Crystal record: NbPt2Al5 (I4/mmm)

This crystal was derived from NbNi2Al5 (I4/mmm) by replacing Ni by Pt.

How was it computed?
The geometry is from r2SCAN (our DFT code, 500 eV cutoff) under symmetry constraints. Single-point runs followed with RPA@r2SCAN (VASP). Values from the hybrid HSE06 (our DFT code) and PBEsol (our DFT code) follow a separate relaxation.

Computing times, on virtual CPUs of a shared AMD EPYC server
Method | k-points | One run
r2SCAN (our DFT code) | 10×10×10 | 60 s on 1 CPU
r2SCAN (VASP) | 10×10×10 | not given
PBEsol (our DFT code) | 10×10×10 | 29 s on 1 CPU
revTPSS (VASP) | 10×10×10 | not given
SCAN+rVV10 (VASP) | 10×10×10 | not given
HSE06 (our DFT code) | 8×8×8 | 40 s on 8 CPUs
RPA@r2SCAN (VASP) | n/a | not given
PBEsol+DMFT (w2dynamics) | 8×8×8 | not given
One run is the wall time to compute the 8-atom cell from scratch, at fixed geometry with those k-points, plus any analysis of its bands, orbitals and charges, which differs between methods. The RPA's time for a cell covers about twenty starts of its program, on the primitive cell and several k-meshes, which count as one run. DMFT's k-points and times are for primitive cells, which can have fewer atoms, and one run covers its bands and all the iterations of its loop.

The RPA's numerical error is about 5 meV per atom in a crystal with a clear gap and 15 in one without, or at times three times that, so it doesn't resolve smaller differences. HSE06 tends to make a metal's bands too wide and its moments too large, so a GGA is often nearer to measurement. The density of states is a broadened average over interpolated bands, and can be 20% or more from the value at the Fermi level itself.

Where are the atoms?
The crystal is tetragonal, I4/mmm (No. 139), with a = 4.074 Å, c = 14.753 Å. Its sites are Al 2b (0, 0, 1/2), 8g (0, 1/2, 0.1356); Pt 4e (0, 0, 0.2344); Nb 2a (0, 0, 0).

What is known of its stability?
At 0 K, PBEsol finds no imaginary vibration at the zone centre.

What does the calculation predict?
Property | r2SCAN | HSE06 | PBEsol | RPA@r2SCAN
Formation energy (eV/atom) | −0.689 | −0.750 | −0.635 | −0.661
Volume per atom (Å³) | 15.31 | 15.31 | 15.19 | n/a
Bulk modulus (GPa) | 147 | 143 | 145 | n/a
Density of states at E_F (states/eV per atom) | 0.39 | 0.36 | 0.42 | n/a
Shear modulus (GPa) | 71 | 70 | 67 | n/a
Debye temperature from elasticity (K) | 390 | 387 | 378 | n/a
Highest phonon at Γ (cm⁻¹) | n/a | 358 | 350 | n/a

It has no band gap in r2SCAN. It has none in HSE06 either. Dynamical mean-field theory (PBEsol+DMFT in w2dynamics; U = 3 eV and J = 0.48 eV on Nb d) describes the paramagnet at 600 K. Such results depend on U and J. The paramagnet is a Fermi liquid. It has a mass enhancement of 1.1 and no large unscreened d moment.